Relaxed structures: ZrB2

In ZrB2, one Zr atom in 8 was replaced by Ag, Sb or Pb. All runs used one cell of 24 atoms, in which the atoms and the lattice relaxed.

Ag substituting for Zr in ZrB2 (P6/mmm), 1 in 8, relaxed in r2SCAN (our DFT code):
{"group": "P6/mmm", "cell": {"a": 6.317, "c": 7.169}, "sites": [["Ag", "1a", 0, 0, 0], ["B", "4h", "1/3", "2/3", 0.2531], ["B", "12o", 0.1682, 0.3364, 0.2543], ["Zr", "1b", 0, 0, 0.5], ["Zr", "3f", 0, 0.5, 0], ["Zr", "3g", 0, 0.5, 0.5]]}

Ag substituting for Zr in ZrB2 (P6/mmm), 1 in 8, relaxed in PBEsol (GPAW):
{"group": "P6/mmm", "cell": {"a": 6.287, "c": 7.062}, "sites": [["Ag", "1a", 0, 0, 0], ["B", "4h", "1/3", "2/3", 0.2522], ["B", "12o", 0.1682, 0.3365, 0.2542], ["Zr", "1b", 0, 0, 0.5], ["Zr", "3f", 0, 0.5, 0], ["Zr", "3g", 0, 0.5, 0.5]]}

Ag substituting for Zr in ZrB2 (P6/mmm), 1 in 8, relaxed in SOGGA (VASP):
{"group": "P6/mmm", "cell": {"a": 6.289, "c": 7.038}, "sites": [["Ag", "1a", 0, 0, 0], ["B", "4h", "1/3", "2/3", 0.252], ["B", "12o", 0.1681, 0.3362, 0.2539], ["Zr", "1b", 0, 0, 0.5], ["Zr", "3f", 0, 0.5, 0], ["Zr", "3g", 0, 0.5, 0.5]]}

Ag substituting for Zr in ZrB2 (P6/mmm), 1 in 8, relaxed in r2SCAN+SOC (our DFT code):
{"group": "P6/mmm", "cell": {"a": 6.316, "c": 7.169}, "sites": [["Ag", "1a", 0, 0, 0], ["B", "4h", "1/3", "2/3", 0.2531], ["B", "12o", 0.1682, 0.3364, 0.2543], ["Zr", "1b", 0, 0, 0.5], ["Zr", "3f", 0, 0.5, 0], ["Zr", "3g", 0, 0.5, 0.5]]}

Sb substituting for Zr in ZrB2 (P6/mmm), 1 in 8, relaxed in r2SCAN (our DFT code):
{"group": "P6/mmm", "cell": {"a": 6.318, "c": 7.29}, "sites": [["B", "4h", "1/3", "2/3", 0.2523], ["B", "12o", 0.1685, 0.337, 0.2576], ["Sb", "1a", 0, 0, 0], ["Zr", "1b", 0, 0, 0.5], ["Zr", "3f", 0, 0.5, 0], ["Zr", "3g", 0, 0.5, 0.5]]}

Sb substituting for Zr in ZrB2 (P6/mmm), 1 in 8, relaxed in PBEsol (GPAW):
{"group": "P6/mmm", "cell": {"a": 6.297, "c": 7.173}, "sites": [["B", "4h", "1/3", "2/3", 0.2519], ["B", "12o", 0.1685, 0.3371, 0.2574], ["Sb", "1a", 0, 0, 0], ["Zr", "1b", 0, 0, 0.5], ["Zr", "3f", 0, 0.5, 0], ["Zr", "3g", 0, 0.5, 0.5]]}

Sb substituting for Zr in ZrB2 (P6/mmm), 1 in 8, relaxed in SOGGA (VASP):
{"group": "P6/mmm", "cell": {"a": 6.299, "c": 7.152}, "sites": [["B", "4h", "1/3", "2/3", 0.2518], ["B", "12o", 0.1685, 0.337, 0.2572], ["Sb", "1a", 0, 0, 0], ["Zr", "1b", 0, 0, 0.5], ["Zr", "3f", 0, 0.5, 0], ["Zr", "3g", 0, 0.5, 0.5]]}

Sb substituting for Zr in ZrB2 (P6/mmm), 1 in 8, relaxed in r2SCAN+SOC (our DFT code):
{"group": "P6/mmm", "cell": {"a": 6.317, "c": 7.29}, "sites": [["B", "4h", "1/3", "2/3", 0.2522], ["B", "12o", 0.1685, 0.337, 0.2577], ["Sb", "1a", 0, 0, 0], ["Zr", "1b", 0, 0, 0.5], ["Zr", "3f", 0, 0.5, 0], ["Zr", "3g", 0, 0.5, 0.5]]}

Pb substituting for Zr in ZrB2 (P6/mmm), 1 in 8, relaxed in r2SCAN (our DFT code):
{"group": "P6/mmm", "cell": {"a": 6.31, "c": 7.392}, "sites": [["B", "4h", "1/3", "2/3", 0.2551], ["B", "12o", 0.1693, 0.3386, 0.2627], ["Pb", "1a", 0, 0, 0], ["Zr", "1b", 0, 0, 0.5], ["Zr", "3f", 0, 0.5, 0], ["Zr", "3g", 0, 0.5, 0.5]]}

Pb substituting for Zr in ZrB2 (P6/mmm), 1 in 8, relaxed in PBEsol (GPAW):
{"group": "P6/mmm", "cell": {"a": 6.28, "c": 7.277}, "sites": [["B", "4h", "1/3", "2/3", 0.2541], ["B", "12o", 0.1692, 0.3384, 0.2624], ["Pb", "1a", 0, 0, 0], ["Zr", "1b", 0, 0, 0.5], ["Zr", "3f", 0, 0.5, 0], ["Zr", "3g", 0, 0.5, 0.5]]}

Pb substituting for Zr in ZrB2 (P6/mmm), 1 in 8, relaxed in SOGGA (VASP):
{"group": "P6/mmm", "cell": {"a": 6.282, "c": 7.254}, "sites": [["B", "4h", "1/3", "2/3", 0.2539], ["B", "12o", 0.1691, 0.3383, 0.2621], ["Pb", "1a", 0, 0, 0], ["Zr", "1b", 0, 0, 0.5], ["Zr", "3f", 0, 0.5, 0], ["Zr", "3g", 0, 0.5, 0.5]]}

Pb substituting for Zr in ZrB2 (P6/mmm), 1 in 8, relaxed in r2SCAN+SOC (our DFT code):
{"group": "P6/mmm", "cell": {"a": 6.307, "c": 7.394}, "sites": [["B", "4h", "1/3", "2/3", 0.2551], ["B", "12o", 0.1693, 0.3386, 0.2628], ["Pb", "1a", 0, 0, 0], ["Zr", "1b", 0, 0, 0.5], ["Zr", "3f", 0, 0.5, 0], ["Zr", "3g", 0, 0.5, 0.5]]}
